Relaxed structures: Bi2Se2Te

In Bi2Se2Te, one Bi atom in 14 was replaced by Al or Ta. All runs used one cell of 35 atoms, in which the atoms and the lattice relaxed.

Al substituting for Bi in Bi2Se2Te (R-3m), 1 in 14, relaxed in r2SCAN+rVV10:
{"group": "R3", "cell": {"a": 11.131, "c": 29.769}, "sites": [["Al", "3a", 0, 0, 0.116], ["Bi", "3a", 0, 0, 0.3106], ["Bi", "9b", 0.0482, 0.8088, 0.9765], ["Bi", "9b", 0.0547, 0.8116, 0.7856], ["Bi", "9b", 0.14, 0.4282, 0.3111], ["Bi", "9b", 0.1406, 0.4254, 0.1193], ["Se", "3a", 0, 0, 0.5032], ["Se", "3a", 0, 0, 0.9257], ["Se", "9b", 0.0408, 0.8054, 0.5932], ["Se", "9b", 0.0412, 0.8339, 0.162], ["Se", "9b", 0.1417, 0.4272, 0.9264], ["Se", "9b", 0.1441, 0.4266, 0.5033], ["Te", "3a", 0, 0, 0.7154], ["Te", "9b", 0.0502, 0.8108, 0.3812], ["Te", "9b", 0.1527, 0.4416, 0.7177]]}

Al substituting for Bi in Bi2Se2Te (R-3m), 1 in 14, relaxed in rVV10:
{"group": "R3", "cell": {"a": 11.369, "c": 29.525}, "sites": [["Al", "3a", 0, 0, 0.264], ["Bi", "3a", 0, 0, 0.4517], ["Bi", "9b", 0.0476, 0.8083, 0.1174], ["Bi", "9b", 0.0551, 0.8122, 0.9298], ["Bi", "9b", 0.1383, 0.4282, 0.4524], ["Bi", "9b", 0.1403, 0.4259, 0.2634], ["Se", "3a", 0, 0, 0.0652], ["Se", "3a", 0, 0, 0.6488], ["Se", "9b", 0.0408, 0.8054, 0.7328], ["Se", "9b", 0.0418, 0.8328, 0.3083], ["Se", "9b", 0.1415, 0.4272, 0.0662], ["Se", "9b", 0.1445, 0.4266, 0.6491], ["Te", "3a", 0, 0, 0.8585], ["Te", "9b", 0.0504, 0.8109, 0.5241], ["Te", "9b", 0.153, 0.442, 0.8604]]}

Ta substituting for Bi in Bi2Se2Te (R-3m), 1 in 14, relaxed in r2SCAN+rVV10:
{"group": "R3", "cell": {"a": 11.25, "c": 29.289}, "sites": [["Bi", "3a", 0, 0, 0.6895], ["Bi", "9b", 0.0414, 0.2365, 0.5469], ["Bi", "9b", 0.049, 0.2382, 0.3566], ["Bi", "9b", 0.1433, 0.7163, 0.6917], ["Bi", "9b", 0.1475, 0.7211, 0.8803], ["Se", "3a", 0, 0, 0.0745], ["Se", "3a", 0, 0, 0.4971], ["Se", "9b", 0.0435, 0.2362, 0.7406], ["Se", "9b", 0.0529, 0.2391, 0.1626], ["Se", "9b", 0.1397, 0.7078, 0.0739], ["Se", "9b", 0.1701, 0.7077, 0.5049], ["Ta", "3a", 0, 0, 0.884], ["Te", "3a", 0, 0, 0.283], ["Te", "9b", 0.0443, 0.2224, 0.9486], ["Te", "9b", 0.1427, 0.7162, 0.2845]]}

Ta substituting for Bi in Bi2Se2Te (R-3m), 1 in 14, relaxed in rVV10:
{"group": "R3", "cell": {"a": 11.519, "c": 29.016}, "sites": [["Bi", "3a", 0, 0, 0.3092], ["Bi", "9b", 0.0489, 0.8098, 0.9734], ["Bi", "9b", 0.0554, 0.8153, 0.7875], ["Bi", "9b", 0.1379, 0.4313, 0.1208], ["Bi", "9b", 0.1431, 0.4274, 0.3081], ["Se", "3a", 0, 0, 0.5055], ["Se", "3a", 0, 0, 0.9226], ["Se", "9b", 0.0407, 0.8057, 0.5901], ["Se", "9b", 0.0408, 0.8381, 0.1643], ["Se", "9b", 0.1402, 0.4295, 0.9237], ["Se", "9b", 0.1476, 0.4272, 0.5066], ["Ta", "3a", 0, 0, 0.1182], ["Te", "3a", 0, 0, 0.718], ["Te", "9b", 0.0509, 0.8104, 0.3825], ["Te", "9b", 0.1565, 0.4462, 0.7184]]}
